Relaxed structures: CdZn2S3

In CdZn2S3, every S atom was replaced by O, Se or Te. Each began in the structure of CdZn2S3, and the atoms and the lattice relaxed within its symmetry.

CdZn2O3 (P3m1), relaxed in PBEsol (VASP):
{"group": "P3m1", "cell": {"a": 3.31, "c": 8.336}, "sites": [["Cd", "1b", "1/3", "2/3", 0.6747], ["O", "1a", 0, 0, 0.2477], ["O", "1b", "1/3", "2/3", 0.9378], ["O", "1c", "2/3", "1/3", 0.5549], ["Zn", "1a", 0, 0, 0.0124], ["Zn", "1c", "2/3", "1/3", 0.3224]]}

CdZn2Se3 (P3m1), relaxed in PBEsol (VASP):
{"group": "P3m1", "cell": {"a": 4.084, "c": 10.099}, "sites": [["Cd", "1b", "1/3", "2/3", 0.6717], ["Se", "1a", 0, 0, 0.2494], ["Se", "1b", "1/3", "2/3", 0.9314], ["Se", "1c", "2/3", "1/3", 0.5656], ["Zn", "1a", 0, 0, 0.0074], ["Zn", "1c", "2/3", "1/3", 0.3246]]}

CdZn2Te3 (P3m1), relaxed in PBEsol (VASP):
{"group": "P3m1", "cell": {"a": 4.386, "c": 10.807}, "sites": [["Cd", "1b", "1/3", "2/3", 0.6709], ["Te", "1a", 0, 0, 0.2496], ["Te", "1b", "1/3", "2/3", 0.9295], ["Te", "1c", "2/3", "1/3", 0.5684], ["Zn", "1a", 0, 0, 0.006], ["Zn", "1c", "2/3", "1/3", 0.3256]]}

CdZn2Se3 (P3m1), held on the lattice of CdZn2S3, relaxed in PBEsol (VASP):
{"group": "P3m1", "cell": {"a": 3.887, "c": 9.639}, "sites": [["Cd", "1b", "1/3", "2/3", 0.6752], ["Se", "1a", 0, 0, 0.2494], ["Se", "1b", "1/3", "2/3", 0.9337], ["Se", "1c", "2/3", "1/3", 0.5629], ["Zn", "1a", 0, 0, 0.0069], ["Zn", "1c", "2/3", "1/3", 0.3218]]}
